Relaxed structures: Si5C4Ge

In Si5C4Ge, one Si atom in 15 (site 2 of 5) was replaced by P, Ga or Bi. All runs used one cell of 30 atoms, in which the atoms and the lattice relaxed.

Si5C4Ge (Cm), relaxed in PBE (VASP):
{"group": "Cm", "cell": {"a": 10.836, "b": 3.172, "c": 8.058, "beta": 119.03}, "sites": [["C", "2a", 0.2089, 0, 0.8242], ["C", "2a", 0.2888, 0.5, 0.19], ["C", "2a", 0.4097, 0, 0.607], ["C", "2a", 0.4926, 0.5, 0.9742], ["Ge", "2a", 0.0935, 0.5, 0.3923], ["Si", "2a", 0.007, 0, 0.745], ["Si", "2a", 0.0914, 0.5, 0.105], ["Si", "2a", 0.2354, 0, 0.6087], ["Si", "2a", 0.3058, 0.5, 0.9605], ["Si", "2a", 0.3669, 0, 0.3429]]}

P substituting for Si (site 2 of 5) in Si5C4Ge (Cm), 1 in 15, relaxed in PBE (VASP):
30
Lattice="5.4082 -4.7535 0.0014 -5.4082 -4.7535 -0.0014 3.9316 0 -7.0293" pbc="T T T"
Si 4.511 -7.92 -6.281
Si 4.511 -4.756 -6.281
P 4.486 -1.584 -6.278
C 0.832 -6.338 -5.714
C 6.31 -4.753 -5.692
C 0.902 -3.169 -5.693
Si 1.124 -7.931 -4.613
Si 1.124 -4.745 -4.613
Si 1.139 -1.585 -4.632
Ge 3.389 -7.893 -4.28
Ge 3.389 -4.783 -4.28
Ge 3.403 -1.585 -4.262
C 0.566 -7.934 -2.752
Si -1.321 -4.725 -2.767
C 0.566 -4.742 -2.752
Si 4.087 -3.197 -2.765
C 0.596 -1.585 -2.768
Si 4.101 -6.338 -2.739
Si 1.071 -6.338 -1.794
Si -4.306 -4.762 -1.797
Si 1.102 -3.161 -1.796
C 2.946 -6.338 -1.237
C -2.44 -4.746 -1.245
C 2.968 -3.176 -1.244
Si -1.942 -6.338 -0.301
Si 3.453 -4.764 -0.274
Si -1.955 -3.159 -0.275
C 0.017 -6.338 -0.182
C 0.045 -3.119 -0.159
C 0.045 -0.05 -0.159

Ga substituting for Si (site 2 of 5) in Si5C4Ge (Cm), 1 in 15, relaxed in PBE (VASP):
30
Lattice="5.438 -4.7465 0.0282 -5.438 -4.7465 -0.0282 3.9187 0 -7.0746" pbc="T T T"
Ga 4.526 -1.582 -6.357
Si 4.497 -7.908 -6.343
Si 4.497 -4.75 -6.343
C 1.002 -6.329 -5.697
C 6.308 -4.744 -5.716
C 0.87 -3.167 -5.744
Si 1.15 -7.908 -4.655
Si 1.15 -4.749 -4.655
Si 1.113 -1.582 -4.649
Ge 3.412 -7.964 -4.29
Ge 3.412 -4.693 -4.29
Ge 3.383 -1.582 -4.302
C 0.565 -7.897 -2.797
Si 4.079 -6.329 -2.757
C 0.565 -4.76 -2.797
C 0.527 -1.582 -2.784
Si -1.332 -4.785 -2.735
Si 4.106 -3.126 -2.707
Si 1.088 -6.329 -1.796
Si -4.39 -4.738 -1.828
Si 1.048 -3.172 -1.8
C -2.503 -4.756 -1.251
C 2.969 -6.329 -1.231
C 2.935 -3.155 -1.223
Si -1.96 -6.329 -0.262
Si 3.484 -4.731 -0.264
Si -1.954 -3.18 -0.292
C 0.029 -6.329 -0.183
C 5.414 -4.656 -0.212
C -0.024 -3.255 -0.24

Bi substituting for Si (site 2 of 5) in Si5C4Ge (Cm), 1 in 15, relaxed in PBE (VASP):
30
Lattice="5.4993 -4.8741 0.0645 -5.4993 -4.8741 -0.0645 3.9158 0 -7.034" pbc="T T T"
Si 4.479 -8.074 -6.301
Si 4.479 -4.924 -6.301
Bi 4.563 -1.625 -6.311
C 6.323 -4.859 -5.668
C 0.824 -3.265 -5.732
C 1.258 -6.499 -5.548
Si 1.056 -1.625 -4.663
Si 1.215 -8.152 -4.602
Si 1.215 -4.845 -4.602
Ge 3.465 -8.193 -4.223
Ge 3.465 -4.805 -4.223
Ge 3.283 -1.625 -4.057
C 0.57 -8.093 -2.787
Si 4.076 -6.499 -2.774
C 0.57 -4.904 -2.787
C 0.479 -1.625 -2.777
Si -1.342 -4.877 -2.744
Si 4.158 -3.247 -2.679
Si 1.033 -9.729 -1.835
Si 1.107 -6.499 -1.805
Si 1.033 -3.269 -1.835
C -2.572 -4.9 -1.265
C 2.993 -6.499 -1.214
C 2.927 -3.223 -1.201
Si -1.937 -6.499 -0.296
Si 3.457 -4.831 -0.273
C 5.366 -4.609 -0.258
C -0.133 -3.515 -0.322
Si -2.042 -3.292 -0.337
C 0.055 -6.499 -0.2
